Relaxed structures: HgSn3

Films of HgSn3 with (0001) faces were cut to different thicknesses. Each has the bulk's composition, and bare surfaces. The in-plane lattice was held at the bulk's, and all atoms relaxed.

The (0001) surface of HgSn3 (P63/mmc), 5.5 Å film, relaxed in PBEsol (VASP):
8
Lattice="6.5532 0 0 -3.2766 5.6752 0 0 0 15.7467" pbc="T T F"
Hg 3.277 1.892 6.51
Sn 0 1.883 6.583
Sn -1.646 4.734 6.583
Sn 1.646 4.734 6.583
Sn 1.631 0.942 9.164
Sn 4.922 0.942 9.164
Hg 0 3.783 9.237
Sn 3.277 3.792 9.164

The (0001) surface of HgSn3 (P63/mmc), 8.2 Å film, relaxed in PBEsol (VASP):
12
Lattice="6.5532 0 0 -3.2766 5.6752 0 0 0 18.4934" pbc="T T F"
Hg 3.277 1.892 6.187
Sn 0 1.922 6.709
Sn -1.612 4.714 6.709
Sn 1.612 4.714 6.709
Sn 1.685 0.973 9.247
Sn 4.868 0.973 9.247
Sn 3.277 3.73 9.247
Hg 0 3.783 9.247
Sn 0 1.922 11.785
Sn -1.612 4.714 11.785
Sn 1.612 4.714 11.785
Hg 3.277 1.892 12.307

The (0001) surface of HgSn3 (P63/mmc), 11.0 Å film, relaxed in PBEsol (VASP):
16
Lattice="6.5532 0 0 -3.2766 5.6752 0 0 0 21.2402" pbc="T T F"
Hg 3.277 1.892 6.436
Sn 0 1.86 6.551
Sn -1.666 4.745 6.551
Sn 1.666 4.745 6.551
Hg 0 3.783 9.128
Sn 1.635 0.944 9.212
Sn 4.919 0.944 9.212
Sn 3.277 3.788 9.212
Sn 0 1.887 12.028
Sn -1.642 4.732 12.028
Sn 1.642 4.732 12.028
Hg 3.277 1.892 12.112
Sn 1.611 0.93 14.689
Sn 4.942 0.93 14.689
Sn 3.277 3.815 14.689
Hg 0 3.783 14.804
